Relaxed structures: In5GaN6

In In5GaN6, every N atom was replaced by P, As or Sb. Each began in the structure of In5GaN6, and the atoms and the lattice relaxed within its symmetry.

In5GaN6 (P3m1), relaxed in r2SCAN:
{"group": "P3m1", "cell": {"a": 3.487, "c": 16.975}, "sites": [["Ga", "1a", 0, 0, 0.1693], ["In", "1a", 0, 0, 0.4962], ["In", "1a", 0, 0, 0.8377], ["In", "1c", "2/3", "1/3", 0.0086], ["In", "1c", "2/3", "1/3", 0.3253], ["In", "1c", "2/3", "1/3", 0.6669], ["N", "1a", 0, 0, 0.2829], ["N", "1a", 0, 0, 0.6235], ["N", "1a", 0, 0, 0.9651], ["N", "1c", "2/3", "1/3", 0.1373], ["N", "1c", "2/3", "1/3", 0.4527], ["N", "1c", "2/3", "1/3", 0.7943]]}

In5GaP6 (P3m1), relaxed in r2SCAN:
{"group": "P3m1", "cell": {"a": 4.114, "c": 20.339}, "sites": [["Ga", "1a", 0, 0, 0.1683], ["In", "1a", 0, 0, 0.4982], ["In", "1a", 0, 0, 0.8373], ["In", "1c", "2/3", "1/3", 0.0069], ["In", "1c", "2/3", "1/3", 0.3287], ["In", "1c", "2/3", "1/3", 0.6677], ["P", "1a", 0, 0, 0.2849], ["P", "1a", 0, 0, 0.6239], ["P", "1a", 0, 0, 0.9629], ["P", "1c", "2/3", "1/3", 0.1333], ["P", "1c", "2/3", "1/3", 0.4544], ["P", "1c", "2/3", "1/3", 0.7934]]}

In5GaAs6 (P3m1), relaxed in r2SCAN:
{"group": "P3m1", "cell": {"a": 4.259, "c": 21.064}, "sites": [["As", "1a", 0, 0, 0.2853], ["As", "1a", 0, 0, 0.624], ["As", "1a", 0, 0, 0.9627], ["As", "1c", "2/3", "1/3", 0.1329], ["As", "1c", "2/3", "1/3", 0.4546], ["As", "1c", "2/3", "1/3", 0.7934], ["Ga", "1a", 0, 0, 0.168], ["In", "1a", 0, 0, 0.4984], ["In", "1a", 0, 0, 0.8372], ["In", "1c", "2/3", "1/3", 0.0067], ["In", "1c", "2/3", "1/3", 0.329], ["In", "1c", "2/3", "1/3", 0.6678]]}

In5GaAs6 (P3m1), relaxed in PBEsol:
{"group": "P3m1", "cell": {"a": 4.244, "c": 20.993}, "sites": [["As", "1a", 0, 0, 0.2852], ["As", "1a", 0, 0, 0.624], ["As", "1a", 0, 0, 0.9627], ["As", "1c", "2/3", "1/3", 0.133], ["As", "1c", "2/3", "1/3", 0.4546], ["As", "1c", "2/3", "1/3", 0.7934], ["Ga", "1a", 0, 0, 0.1676], ["In", "1a", 0, 0, 0.4984], ["In", "1a", 0, 0, 0.8373], ["In", "1c", "2/3", "1/3", 0.0068], ["In", "1c", "2/3", "1/3", 0.329], ["In", "1c", "2/3", "1/3", 0.6678]]}

In5GaSb6 (P3m1), relaxed in r2SCAN:
{"group": "P3m1", "cell": {"a": 4.576, "c": 22.636}, "sites": [["Ga", "1a", 0, 0, 0.1672], ["In", "1a", 0, 0, 0.4987], ["In", "1a", 0, 0, 0.8372], ["In", "1c", "2/3", "1/3", 0.0065], ["In", "1c", "2/3", "1/3", 0.3295], ["In", "1c", "2/3", "1/3", 0.6679], ["Sb", "1a", 0, 0, 0.2857], ["Sb", "1a", 0, 0, 0.6242], ["Sb", "1a", 0, 0, 0.9625], ["Sb", "1c", "2/3", "1/3", 0.1323], ["Sb", "1c", "2/3", "1/3", 0.455], ["Sb", "1c", "2/3", "1/3", 0.7934]]}

In5GaSb6 (P3m1), relaxed in PBEsol:
{"group": "P3m1", "cell": {"a": 4.552, "c": 22.493}, "sites": [["Ga", "1a", 0, 0, 0.167], ["In", "1a", 0, 0, 0.4986], ["In", "1a", 0, 0, 0.8372], ["In", "1c", "2/3", "1/3", 0.0065], ["In", "1c", "2/3", "1/3", 0.3294], ["In", "1c", "2/3", "1/3", 0.6679], ["Sb", "1a", 0, 0, 0.2857], ["Sb", "1a", 0, 0, 0.6242], ["Sb", "1a", 0, 0, 0.9626], ["Sb", "1c", "2/3", "1/3", 0.1325], ["Sb", "1c", "2/3", "1/3", 0.455], ["Sb", "1c", "2/3", "1/3", 0.7934]]}
